Relaxed structures: Ba2ZrO4

In Ba2ZrO4, one Zr atom in 5 was replaced by Zn, Ga or Ir. All runs used one cell of 35 atoms, in which the atoms and the lattice relaxed.

Zn substituting for Zr in Ba2ZrO4 (I4/mmm), 1 in 5, spin-polarized, relaxed in r2SCAN:
{"group": "I4/m", "cell": {"a": 9.317, "c": 13.448}, "sites": [["Ba", "4e", 0, 0, 0.3539], ["Ba", "16i", 0.0975, 0.294, 0.1456], ["O", "4c", 0, 0.5, 0], ["O", "4e", 0, 0, 0.161], ["O", "8h", 0.0975, 0.8001, 0.5], ["O", "8h", 0.0998, 0.8036, 0], ["O", "16i", 0.1034, 0.2976, 0.3428], ["Zn", "2a", 0, 0, 0], ["Zr", "8h", 0.103, 0.3013, 0.5]]}

Zn substituting for Zr in Ba2ZrO4 (I4/mmm), 1 in 5, spin-polarized, relaxed in PBEsol:
{"group": "I4/m", "cell": {"a": 9.277, "c": 13.25}, "sites": [["Ba", "4e", 0, 0, 0.3531], ["Ba", "16i", 0.0972, 0.2927, 0.1449], ["O", "4c", 0, 0.5, 0], ["O", "4e", 0, 0, 0.1596], ["O", "8h", 0.0977, 0.8003, 0.5], ["O", "8h", 0.1007, 0.8021, 0], ["O", "16i", 0.1032, 0.2965, 0.3413], ["Zn", "2a", 0, 0, 0], ["Zr", "8h", 0.1027, 0.301, 0.5]]}

Zn substituting for Zr in Ba2ZrO4 (I4/mmm), 1 in 5, spin-polarized, relaxed in r2SCAN+D3(BJ)-ATM:
{"group": "I4/m", "cell": {"a": 9.289, "c": 13.417}, "sites": [["Ba", "4e", 0, 0, 0.3536], ["Ba", "16i", 0.0975, 0.2942, 0.1458], ["O", "4c", 0, 0.5, 0], ["O", "4e", 0, 0, 0.1612], ["O", "8h", 0.0974, 0.7999, 0.5], ["O", "8h", 0.0994, 0.8041, 0], ["O", "16i", 0.1034, 0.2977, 0.3426], ["Zn", "2a", 0, 0, 0], ["Zr", "8h", 0.1032, 0.3012, 0.5]]}

Ga substituting for Zr in Ba2ZrO4 (I4/mmm), 1 in 5, spin-polarized, relaxed in r2SCAN:
{"group": "I4/m", "cell": {"a": 9.308, "c": 13.422}, "sites": [["Ba", "4e", 0, 0, 0.3523], ["Ba", "16i", 0.0971, 0.2931, 0.1456], ["Ga", "2a", 0, 0, 0], ["O", "4c", 0, 0.5, 0], ["O", "4e", 0, 0, 0.1524], ["O", "8h", 0.0979, 0.7993, 0.5], ["O", "8h", 0.0984, 0.8053, 0], ["O", "16i", 0.1052, 0.2979, 0.3426], ["Zr", "8h", 0.1037, 0.3011, 0.5]]}

Ga substituting for Zr in Ba2ZrO4 (I4/mmm), 1 in 5, spin-polarized, relaxed in PBEsol (doubtful):
{"group": "I4/m", "cell": {"a": 9.253, "c": 13.268}, "sites": [["Ba", "4e", 0, 0, 0.3524], ["Ba", "16i", 0.097, 0.2924, 0.1454], ["Ga", "2a", 0, 0, 0], ["O", "4c", 0, 0.5, 0], ["O", "4e", 0, 0, 0.155], ["O", "8h", 0.0978, 0.7991, 0.5], ["O", "8h", 0.0985, 0.8051, 0], ["O", "16i", 0.1054, 0.2975, 0.3415], ["Zr", "8h", 0.1038, 0.3011, 0.5]]}

Ga substituting for Zr in Ba2ZrO4 (I4/mmm), 1 in 5, spin-polarized, relaxed in r2SCAN+D3(BJ)-ATM:
{"group": "I4/m", "cell": {"a": 9.281, "c": 13.39}, "sites": [["Ba", "4e", 0, 0, 0.352], ["Ba", "16i", 0.0971, 0.2933, 0.1457], ["Ga", "2a", 0, 0, 0], ["O", "4c", 0, 0.5, 0], ["O", "4e", 0, 0, 0.1529], ["O", "8h", 0.0978, 0.7992, 0.5], ["O", "8h", 0.0982, 0.8056, 0], ["O", "16i", 0.1051, 0.298, 0.3423], ["Zr", "8h", 0.1039, 0.3011, 0.5]]}

Ir substituting for Zr in Ba2ZrO4 (I4/mmm), 1 in 5, spin-polarized, relaxed in r2SCAN:
{"group": "I4/m", "cell": {"a": 9.304, "c": 13.431}, "sites": [["Ba", "4e", 0, 0, 0.3521], ["Ba", "16i", 0.0983, 0.2967, 0.1461], ["Ir", "2a", 0, 0, 0], ["O", "4c", 0, 0.5, 0], ["O", "4e", 0, 0, 0.1512], ["O", "8h", 0.0971, 0.7996, 0.5], ["O", "8h", 0.0988, 0.805, 0], ["O", "16i", 0.103, 0.298, 0.3425], ["Zr", "8h", 0.1031, 0.3005, 0.5]]}

Ir substituting for Zr in Ba2ZrO4 (I4/mmm), 1 in 5, spin-polarized, relaxed in PBEsol:
{"group": "I4/m", "cell": {"a": 9.242, "c": 13.289}, "sites": [["Ba", "4e", 0, 0, 0.3522], ["Ba", "16i", 0.0985, 0.2969, 0.1459], ["Ir", "2a", 0, 0, 0], ["O", "4c", 0, 0.5, 0], ["O", "4e", 0, 0, 0.1523], ["O", "8h", 0.0967, 0.7995, 0.5], ["O", "8h", 0.0987, 0.8055, 0], ["O", "16i", 0.1033, 0.298, 0.3414], ["Zr", "8h", 0.1037, 0.3006, 0.5]]}

Ir substituting for Zr in Ba2ZrO4 (I4/mmm), 1 in 5, spin-polarized, relaxed in r2SCAN+D3(BJ)-ATM:
{"group": "I4/m", "cell": {"a": 9.282, "c": 13.399}, "sites": [["Ba", "4e", 0, 0, 0.3518], ["Ba", "16i", 0.0983, 0.2968, 0.1462], ["Ir", "2a", 0, 0, 0], ["O", "4c", 0, 0.5, 0], ["O", "4e", 0, 0, 0.1515], ["O", "8h", 0.0971, 0.7996, 0.5], ["O", "8h", 0.0988, 0.805, 0], ["O", "16i", 0.1029, 0.2981, 0.3422], ["Zr", "8h", 0.1031, 0.3004, 0.5]]}
